Relaxed structures: Nb2MoN3

One point defect at a time was put into Nb2MoN3: Nb vacancy; C interstitial. The perfect cell has 36 atoms. Its lattice was held, and the atoms relaxed.

Nb2MoN3 (Cmcm), relaxed in r2SCAN:
{"group": "Cmcm", "cell": {"a": 8.825, "b": 5.113, "c": 5.551}, "sites": [["Mo", "4c", 0, 0.3332, 0.75], ["N", "4a", 0, 0, 0], ["N", "8e", 0.1646, 0.5, 0], ["Nb", "8g", 0.1667, 0.1656, 0.25]]}

A neutral Nb vacancy in Nb2MoN3 (Cmcm), 36-atom cell, relaxed in r2SCAN:
35
Lattice="-4.4124 2.5567 -5.5505 4.4124 2.5567 -5.5505 0 -5.1135 -5.5505" pbc="T T T"
N 0.016 -0.006 -13.874
Nb 2.986 -1.752 -12.486
Mo -2.935 -1.693 -12.489
Nb -0.001 -1.709 -12.5
Nb -1.461 0.897 -12.491
Mo 1.467 0.852 -12.488
N 0.015 0.006 -11.12
N -4.383 -2.482 -11.03
N 1.534 2.511 -11.028
Nb -0.001 1.725 -9.76
Nb -1.464 -0.853 -9.73
Mo 1.464 -0.855 -9.737
N -2.876 -0.049 -8.376
N 2.838 -0.037 -8.376
N -1.474 -2.567 -8.333
N 1.476 -2.538 -8.337
N 0.003 -0.004 -8.341
N -1.475 2.557 -8.325
N 1.468 2.567 -8.325
Nb -0.003 -1.706 -6.937
Nb -1.526 0.836 -6.937
Mo 1.453 0.859 -6.942
N -1.489 2.549 -5.567
N 1.48 2.558 -5.569
N -1.463 -2.559 -5.543
N 1.467 -2.533 -5.542
N 0.005 -0.014 -5.539
N 2.843 -0.035 -5.481
Mo -2.957 1.692 -4.197
Nb 0.006 1.712 -4.177
Nb 2.959 1.698 -4.208
Nb 0.003 -3.386 -4.101
Nb -1.453 -0.862 -4.101
Mo 1.449 -0.863 -4.103
N 0.03 0.079 -2.823

A neutral Nb vacancy in Nb2MoN3 (Cmcm), 36-atom cell, relaxed in LDA:
35
Lattice="-4.3754 2.5352 -5.4389 4.3754 2.5352 -5.4389 0 -5.0704 -5.4389" pbc="T T T"
N 0.025 -0.005 -13.595
Nb -0.001 -1.695 -12.251
Mo -2.915 -1.678 -12.238
Nb 2.96 -1.733 -12.235
Nb -1.448 0.882 -12.239
Mo 1.456 0.854 -12.238
N 0.024 0.006 -10.897
N 2.916 -0.001 -10.872
N -4.337 -2.467 -10.82
Nb -0.003 1.709 -9.563
Mo 1.45 -0.851 -9.541
Nb -1.451 -0.847 -9.535
N -1.472 -2.545 -8.163
N 1.465 -2.52 -8.168
N -2.858 -0.044 -8.197
N 0.012 -0.003 -8.171
N 2.81 -0.034 -8.199
N -1.47 2.538 -8.158
N 1.455 2.543 -8.158
Nb -0.003 -1.692 -6.796
Nb -1.503 0.83 -6.797
Mo 1.445 0.851 -6.802
N -1.483 2.53 -5.455
N 1.466 2.534 -5.457
N 1.452 -2.514 -5.432
N -2.859 -0.04 -5.379
N 0.014 -0.014 -5.429
N 2.813 -0.033 -5.379
Mo -2.931 1.676 -4.117
Nb 0.004 1.7 -4.094
Nb 2.935 1.687 -4.124
Nb 0 -3.357 -4.018
Nb -1.441 -0.852 -4.017
Mo 1.437 -0.859 -4.018
N 0.038 0.071 -2.756

A neutral C interstitial in Nb2MoN3 (Cmcm), 36-atom cell, relaxed in r2SCAN:
37
Lattice="-4.4124 2.5567 -5.5505 4.4124 2.5567 -5.5505 0 -5.1135 -5.5505" pbc="T T T"
N 0.014 -0.068 -13.866
Mo -2.943 -1.666 -12.489
Nb -0.008 -1.744 -12.502
Nb 2.931 -1.697 -12.475
Nb -1.449 0.846 -12.494
Mo 1.493 0.707 -12.42
Nb -0.137 3.51 -12.401
N -4.401 -2.511 -11.064
N -2.912 0.002 -11.092
N 0.033 -0.01 -11.105
N 1.452 2.551 -11.116
Nb -1.346 -0.933 -9.789
Mo 1.511 -0.849 -9.707
Nb -0.013 1.704 -9.715
C -2.701 -0.565 -8.353
N 1.459 2.532 -8.354
N -1.43 -2.629 -8.312
N 1.487 -2.534 -8.303
N 0.06 -0.016 -8.343
N 2.921 0.011 -8.309
N -3.216 0.652 -8.261
N -1.495 2.597 -8.339
Nb -1.507 0.838 -6.99
Nb 0.02 -1.713 -6.932
Mo 1.438 0.843 -6.941
N -0.033 0.01 -5.585
N 2.908 0.008 -5.552
N -1.496 2.497 -5.584
N 1.467 2.556 -5.55
N -1.426 -2.572 -5.512
Nb -1.477 -0.849 -4.167
Mo 1.439 -0.694 -4.23
Mo -2.946 1.663 -4.165
Nb -0.004 1.711 -4.18
Nb 0.052 -3.451 -4.141
Nb 2.942 1.729 -4.15
N -0.044 0.09 -2.79

A neutral C interstitial in Nb2MoN3 (Cmcm), 36-atom cell, relaxed in LDA:
37
Lattice="-4.3754 2.5352 -5.4389 4.3754 2.5352 -5.4389 0 -5.0704 -5.4389" pbc="T T T"
N 0.027 -0.051 -13.582
Nb -0.01 -1.73 -12.254
Mo -2.913 -1.662 -12.239
Nb 2.91 -1.687 -12.22
Mo 1.481 0.695 -12.153
Nb -1.437 0.84 -12.241
Nb -0.13 3.477 -12.141
N -2.89 0.005 -10.871
N 0.033 -0.01 -10.88
N 1.438 2.525 -10.887
N -4.353 -2.477 -10.839
Nb -1.332 -0.931 -9.609
Mo 1.498 -0.847 -9.51
Nb -0.015 1.689 -9.516
N -1.429 -2.604 -8.151
C -2.633 -0.549 -8.157
N 0.067 -0.023 -8.175
N -3.241 0.615 -8.151
N 1.446 2.519 -8.187
N -1.493 2.562 -8.175
N 1.474 -2.52 -8.132
N 2.882 0.02 -8.139
Nb -1.483 0.811 -6.855
Nb 0.021 -1.703 -6.794
Mo 1.427 0.843 -6.803
N -0.043 0.019 -5.48
N -1.493 2.467 -5.475
N -1.411 -2.554 -5.397
N 2.884 0.013 -5.438
N 1.456 2.536 -5.438
Mo 1.427 -0.681 -4.168
Nb -1.47 -0.837 -4.081
Mo -2.922 1.655 -4.079
Nb -0.003 1.699 -4.096
Nb 2.924 1.72 -4.062
Nb 0.047 -3.389 -4.036
N -0.033 0.081 -2.727
